LiZn2GaS4 (I-42m)

LiZn2GaS4 was derived from LiZn2GaO4 (I-42m) by replacing O by S.

How was it computed?
We optimised the atoms and lattice with plane-wave r2SCAN in VASP, keeping the symmetry. For comparison we relaxed it with the hybrid HSE06 (VASP).

Computing times, on virtual CPUs of a shared Intel Xeon server
Method | k-points | One run
r2SCAN (VASP) | 6×6×6 | 4.7 min on 4 CPUs
HSE06 (VASP) | 3×3×3 | 2.5 min on 16 CPUs
One run is the wall time to compute the 8-atom cell from scratch, at fixed geometry with those k-points, plus any analysis of its bands, orbitals and charges, which differs between methods. Semilocal runs correct the energies, forces and stresses of HSE06 (VASP) for a coarse k-mesh, and a single run's time leaves them out.

The formation energy's elemental references include the S8 molecule. A mobility here is the drift mobility that phonons alone allow, with no impurities, defects or alloy disorder; a Hall mobility can be 0.6 to 2 times that. It is from the Boltzmann equation at the r2SCAN geometry, with bands fitted to a separate HSE06 run and spin–orbit coupling added. The phonons and couplings are PBEsol's, as the program for them takes no meta-GGA. The phonons are adjusted to match the speeds of sound and zone-centre vibrations of r2SCAN (VASP), and PBEsol's permittivity is lowered by a rule tuned to measured ones. In tests with r2SCAN the mobility was 0.7 to 1.2 times the highest measured one for the purest crystals (Si, Ge, GaAs and InP). Across 33 crystals this ratio was typically 1.3, as it was with PBEsol, and between 0.8 and 5 in four cases out of five. A change of under about 10% can be numerical. The HSE06 k-mesh is coarse, which can put its gap about 0.05 eV off.

What does the calculation predict?
Property | Method and value
Band gap (eV) | r2SCAN gives 3.12, HSE06 gives 3.71
Formation energy (eV/atom) | r2SCAN gives −1.094, HSE06 gives −1.042
Volume per atom (Å³) | r2SCAN gives 19.66, HSE06 gives 19.90
Electron mobility at 300 K (mean over directions), in cm²/(V s) | r2SCAN gives 292

In r2SCAN the gap is direct; the valence edge is mainly S p; the conduction edge is mainly S s and Zn s.

What is known of its stability?
At 0 K, r2SCAN finds no imaginary vibration at the zone centre.

Where are the atoms?
{"space_group": "I-42m (No. 121)", "abc_angstrom": [5.451, 5.451, 10.586], "angles": [90, 90, 90], "sites": [["Li", "2a", 0, 0, 0], ["S", "8i", 0.2587, 0.2587, 0.1249], ["Zn", "4d", 0, 0.5, 0.25], ["Ga", "2b", 0, 0, 0.5]]}